Crystal record: Er2CuO4 (I4/mmm)

This crystal was modelled from Gd2CuO4 (I4/mmm) by replacing Gd by Er.

Method
Structure relaxed by PBEsol in the program VASP. Also run on that structure: PBEsol+SOC (VASP). Relaxed separately: the machine-learned potential SevenNet-l3i5.

Computing times, on virtual CPUs of a shared AMD EPYC server
Method | k-points | One run
PBEsol (VASP) | 10×10×10 | not given
PBEsol+SOC (VASP) | 10×10×10 | not given
r2SCAN (VASP) | 10×10×10 | not given
rMS-RPBEl (VASP) | 10×10×10 | not given
SevenNet-l3i5 | n/a | under 1 s on 1 CPU
PBEsol+DMFT (w2dynamics) | 12×12×12 | 11 min on 8 CPUs
One run is the wall time to compute the 7-atom cell from scratch, at fixed geometry with those k-points, plus any analysis of its bands, orbitals and charges, which differs between methods. DMFT's k-points and times are for primitive cells, which can have fewer atoms, and one run covers its bands and all the iterations of its loop.

A machine-learned potential finds that this structure, once disturbed, distorts and gains at least 29 meV per atom. PBEsol often misses the gap of magnetic compounds like this one. PBEsol: Without U the 4f levels lie too near the Fermi level. PBEsol+SOC: Without U the 4f levels lie too near the Fermi level; the spins' axis needn't be the easy one; such a functional's orbital moments tend to be too small, by 30 to 50% in metallic Fe and Co and several times over in CoO; the orbital moments and any gap depend on which of an open shell's states the run finds, which needn't be the lowest. The spins were started parallel, and another order may lie lower.

Properties
Property | Method and value
Formation energy (eV/atom) | PBEsol gives −2.627, SevenNet-l3i5 gives −2.709
Spin moment per atom (μB) | PBEsol gives 0.87, PBEsol+SOC gives 0.83
Volume per atom (Å³) | PBEsol gives 11.86, SevenNet-l3i5 gives 12.26
Bulk modulus (GPa) | SevenNet-l3i5 gives 158

It has no band gap in PBEsol, and the states at the Fermi level are mainly Er f. Dynamical mean-field theory (PBEsol+DMFT in w2dynamics; U = 9.4 eV and J = 0.98 eV on Cu d; a static U of 8 eV on O p; no 4f states) describes the paramagnet at 600 K. Such results depend on U and J, and some true Mott insulators stay metals. The paramagnet is a Fermi liquid. It has a mass enhancement of 2.1 and no large unscreened d moment.

Stability
At 0 K, SevenNet-l3i5 finds it unstable, with imaginary vibration in a supercell of 56 atoms (down to 195i cm⁻¹).

Structure
The crystal is tetragonal (I4/mmm). Its primitive cell in fractional coordinates:
a, b, c = 3.804, 3.804, 6.334 Å; α, β, γ = 107.48°, 72.52°, 90°
O 0.5 0 0
O 0 0.5 0
O 0.75 0.75 0.5
O 0.25 0.25 0.5
Cu 0 0 0
Er 0.3508 0.6492 0.2983
Er 0.6492 0.3508 0.7017